Relaxed structures: InAs

In InAs, one In atom in 16 was replaced by Al, Fe or Pb. All runs used one cell of 32 atoms, in which the atoms and the lattice relaxed.

Al substituting for In in InAs (F-43m), 1 in 16, relaxed in PBEsol:
{"group": "I-43m", "cell": {"a": 12.121}, "sites": [["Al", "2a", 0, 0, 0], ["As", "8c", 0.1183, 0.1183, 0.1183], ["As", "24g", 0.1244, 0.3739, 0.3739], ["In", "6b", 0, 0, 0.5], ["In", "24g", 0.0002, 0.2478, 0.7522]]}

Fe substituting for In in InAs (F-43m), 1 in 16, spin-polarized, relaxed in PBEsol:
{"group": "I-43m", "cell": {"a": 12.092}, "sites": [["As", "8c", 0.1135, 0.1135, 0.1135], ["As", "24g", 0.1253, 0.374, 0.374], ["Fe", "2a", 0, 0, 0], ["In", "6b", 0, 0, 0.5], ["In", "24g", 0.0016, 0.2467, 0.2467]]}

Pb substituting for In in InAs (F-43m), 1 in 16, relaxed in PBEsol:
{"group": "I-43m", "cell": {"a": 12.232}, "sites": [["As", "8c", 0.1309, 0.1309, 0.1309], ["As", "24g", 0.1242, 0.1242, 0.6251], ["In", "6b", 0, 0, 0.5], ["In", "24g", 0.0007, 0.2518, 0.7482], ["Pb", "2a", 0, 0, 0]]}
